Relaxed structures: GaAl3N2P2

A uniaxial stress strained GaAl3N2P2 along [001]. Positive strain is tensile. Indices refer to the conventional cell of the ordered crystal (Pm). The atoms and the rest of the lattice relaxed, so that the only stress is the imposed one.

GaAl3N2P2 (Pm), relaxed in r2SCAN (VASP):
{"group": "Pm", "cell": {"a": 5.672, "b": 3.466, "c": 6.056, "beta": 90.49}, "sites": [["Al", "1a", 0.0358, 0, 0.2899], ["Al", "1a", 0.5365, 0, 0.7114], ["Al", "1b", 0.9619, 0.5, 0.8687], ["Ga", "1b", 0.4632, 0.5, 0.1347], ["N", "1b", 0.1111, 0.5, 0.1523], ["N", "1b", 0.625, 0.5, 0.842], ["P", "1a", 0.1237, 0, 0.6712], ["P", "1a", 0.6228, 0, 0.3299]]}

GaAl3N2P2 (Pm), relaxed in PBEsol (Quantum ESPRESSO):
{"group": "Pm", "cell": {"a": 5.66, "b": 3.471, "c": 6.052, "beta": 90.39}, "sites": [["Al", "1a", 0.0374, 0, 0.2889], ["Al", "1a", 0.5374, 0, 0.7121], ["Al", "1b", 0.9611, 0.5, 0.8693], ["Ga", "1b", 0.4629, 0.5, 0.1341], ["N", "1b", 0.1121, 0.5, 0.1526], ["N", "1b", 0.6235, 0.5, 0.8425], ["P", "1a", 0.123, 0, 0.6708], ["P", "1a", 0.6227, 0, 0.3298]]}

GaAl3N2P2 (Pm), relaxed in LDA (VASP):
{"group": "Pm", "cell": {"a": 5.625, "b": 3.449, "c": 6.017, "beta": 90.33}, "sites": [["Al", "1a", 0.038, 0, 0.288], ["Al", "1a", 0.5375, 0, 0.7129], ["Al", "1b", 0.9607, 0.5, 0.8693], ["Ga", "1b", 0.4627, 0.5, 0.1344], ["N", "1b", 0.1128, 0.5, 0.1519], ["N", "1b", 0.623, 0.5, 0.8436], ["P", "1a", 0.1228, 0, 0.6701], ["P", "1a", 0.6225, 0, 0.3298]]}

GaAl3N2P2 (Pm), +1.5% uniaxial strain along [001], relaxed in r2SCAN (VASP):
{"group": "Pm", "cell": {"a": 5.652, "b": 3.452, "c": 6.147, "beta": 90.52}, "sites": [["Al", "1a", 0.0355, 0, 0.2895], ["Al", "1a", 0.536, 0, 0.7117], ["Al", "1b", 0.9635, 0.5, 0.8689], ["Ga", "1b", 0.4653, 0.5, 0.1344], ["N", "1b", 0.111, 0.5, 0.1503], ["N", "1b", 0.6248, 0.5, 0.8441], ["P", "1a", 0.1222, 0, 0.6689], ["P", "1a", 0.6217, 0, 0.3323]]}

GaAl3N2P2 (Pm), +1.5% uniaxial strain along [001], relaxed in PBEsol (Quantum ESPRESSO):
{"group": "Pm", "cell": {"a": 5.639, "b": 3.456, "c": 6.143, "beta": 90.41}, "sites": [["Al", "1a", 0.0371, 0, 0.2884], ["Al", "1a", 0.537, 0, 0.7126], ["Al", "1b", 0.9629, 0.5, 0.8692], ["Ga", "1b", 0.4648, 0.5, 0.1341], ["N", "1b", 0.1119, 0.5, 0.1503], ["N", "1b", 0.6234, 0.5, 0.8449], ["P", "1a", 0.1215, 0, 0.668], ["P", "1a", 0.6214, 0, 0.3326]]}

GaAl3N2P2 (Pm), +1.5% uniaxial strain along [001], relaxed in LDA (VASP):
{"group": "Pm", "cell": {"a": 5.604, "b": 3.434, "c": 6.107, "beta": 90.35}, "sites": [["Al", "1a", 0.0377, 0, 0.2875], ["Al", "1a", 0.5371, 0, 0.7134], ["Al", "1b", 0.9625, 0.5, 0.8693], ["Ga", "1b", 0.4647, 0.5, 0.1344], ["N", "1b", 0.1125, 0.5, 0.1496], ["N", "1b", 0.6229, 0.5, 0.846], ["P", "1a", 0.1213, 0, 0.6673], ["P", "1a", 0.6212, 0, 0.3324]]}

GaAl3N2P2 (Pm), +3% uniaxial strain along [001], relaxed in r2SCAN (VASP):
{"group": "Pm", "cell": {"a": 5.632, "b": 3.44, "c": 6.238, "beta": 90.53}, "sites": [["Al", "1a", 0.0353, 0, 0.2888], ["Al", "1a", 0.5357, 0, 0.7123], ["Al", "1b", 0.9651, 0.5, 0.8689], ["Ga", "1b", 0.4672, 0.5, 0.1343], ["N", "1b", 0.1108, 0.5, 0.1484], ["N", "1b", 0.6247, 0.5, 0.8461], ["P", "1a", 0.1208, 0, 0.6667], ["P", "1a", 0.6205, 0, 0.3345]]}

GaAl3N2P2 (Pm), +3% uniaxial strain along [001], relaxed in PBEsol (Quantum ESPRESSO):
{"group": "Pm", "cell": {"a": 5.617, "b": 3.443, "c": 6.234, "beta": 90.42}, "sites": [["Al", "1a", 0.0369, 0, 0.2877], ["Al", "1a", 0.5367, 0, 0.7132], ["Al", "1b", 0.9647, 0.5, 0.8691], ["Ga", "1b", 0.4668, 0.5, 0.1342], ["N", "1b", 0.1116, 0.5, 0.1482], ["N", "1b", 0.6232, 0.5, 0.8471], ["P", "1a", 0.12, 0, 0.6655], ["P", "1a", 0.6202, 0, 0.335]]}

GaAl3N2P2 (Pm), +3% uniaxial strain along [001], relaxed in LDA (VASP):
{"group": "Pm", "cell": {"a": 5.581, "b": 3.42, "c": 6.197, "beta": 90.37}, "sites": [["Al", "1a", 0.0375, 0, 0.2869], ["Al", "1a", 0.5368, 0, 0.714], ["Al", "1b", 0.9643, 0.5, 0.8693], ["Ga", "1b", 0.4666, 0.5, 0.1344], ["N", "1b", 0.1123, 0.5, 0.1476], ["N", "1b", 0.6228, 0.5, 0.8481], ["P", "1a", 0.1198, 0, 0.6649], ["P", "1a", 0.62, 0, 0.3348]]}

GaAl3N2P2 (Pm), +4.5% uniaxial strain along [001], relaxed in r2SCAN (VASP):
{"group": "Pm", "cell": {"a": 5.61, "b": 3.429, "c": 6.329, "beta": 90.53}, "sites": [["Al", "1a", 0.0351, 0, 0.288], ["Al", "1a", 0.5355, 0, 0.7132], ["Al", "1b", 0.9667, 0.5, 0.8689], ["Ga", "1b", 0.4689, 0.5, 0.1344], ["N", "1b", 0.1105, 0.5, 0.1464], ["N", "1b", 0.6245, 0.5, 0.848], ["P", "1a", 0.1194, 0, 0.6648], ["P", "1a", 0.6193, 0, 0.3363]]}

GaAl3N2P2 (Pm), +4.5% uniaxial strain along [001], relaxed in PBEsol (Quantum ESPRESSO):
{"group": "Pm", "cell": {"a": 5.593, "b": 3.431, "c": 6.325, "beta": 90.43}, "sites": [["Al", "1a", 0.0367, 0, 0.2869], ["Al", "1a", 0.5365, 0, 0.714], ["Al", "1b", 0.9664, 0.5, 0.869], ["Ga", "1b", 0.4687, 0.5, 0.1342], ["N", "1b", 0.1113, 0.5, 0.1462], ["N", "1b", 0.623, 0.5, 0.8491], ["P", "1a", 0.1185, 0, 0.6633], ["P", "1a", 0.6189, 0, 0.3372]]}

GaAl3N2P2 (Pm), +4.5% uniaxial strain along [001], relaxed in LDA (VASP):
{"group": "Pm", "cell": {"a": 5.557, "b": 3.409, "c": 6.288, "beta": 90.38}, "sites": [["Al", "1a", 0.0374, 0, 0.2862], ["Al", "1a", 0.5367, 0, 0.7147], ["Al", "1b", 0.966, 0.5, 0.8693], ["Ga", "1b", 0.4685, 0.5, 0.1343], ["N", "1b", 0.112, 0.5, 0.1457], ["N", "1b", 0.6226, 0.5, 0.8502], ["P", "1a", 0.1182, 0, 0.6628], ["P", "1a", 0.6186, 0, 0.3368]]}

GaAl3N2P2 (Pm), +4.5% uniaxial strain along [001], other dimensions held, relaxed in r2SCAN (VASP):
{"group": "Pm", "cell": {"a": 5.672, "b": 3.466, "c": 6.329, "beta": 90.51}, "sites": [["Al", "1a", 0.0345, 0, 0.2883], ["Al", "1a", 0.5349, 0, 0.7129], ["Al", "1b", 0.966, 0.5, 0.8691], ["Ga", "1b", 0.4684, 0.5, 0.1344], ["N", "1b", 0.1111, 0.5, 0.1474], ["N", "1b", 0.6252, 0.5, 0.8468], ["P", "1a", 0.1201, 0, 0.6668], ["P", "1a", 0.6198, 0, 0.3343]]}

GaAl3N2P2 (Pm), +4.5% uniaxial strain along [001], other dimensions held, relaxed in PBEsol (Quantum ESPRESSO):
{"group": "Pm", "cell": {"a": 5.66, "b": 3.471, "c": 6.325, "beta": 90.4}, "sites": [["Al", "1a", 0.0361, 0, 0.2874], ["Al", "1a", 0.5361, 0, 0.7136], ["Al", "1b", 0.9655, 0.5, 0.8693], ["Ga", "1b", 0.4677, 0.5, 0.1341], ["N", "1b", 0.1119, 0.5, 0.1474], ["N", "1b", 0.6238, 0.5, 0.8478], ["P", "1a", 0.1194, 0, 0.6657], ["P", "1a", 0.6194, 0, 0.3347]]}

GaAl3N2P2 (Pm), +4.5% uniaxial strain along [001], other dimensions held, relaxed in LDA (VASP):
{"group": "Pm", "cell": {"a": 5.625, "b": 3.449, "c": 6.288, "beta": 90.35}, "sites": [["Al", "1a", 0.0368, 0, 0.2867], ["Al", "1a", 0.5362, 0, 0.7143], ["Al", "1b", 0.9651, 0.5, 0.8697], ["Ga", "1b", 0.4675, 0.5, 0.1341], ["N", "1b", 0.1126, 0.5, 0.1468], ["N", "1b", 0.6234, 0.5, 0.8488], ["P", "1a", 0.1192, 0, 0.6652], ["P", "1a", 0.6192, 0, 0.3343]]}
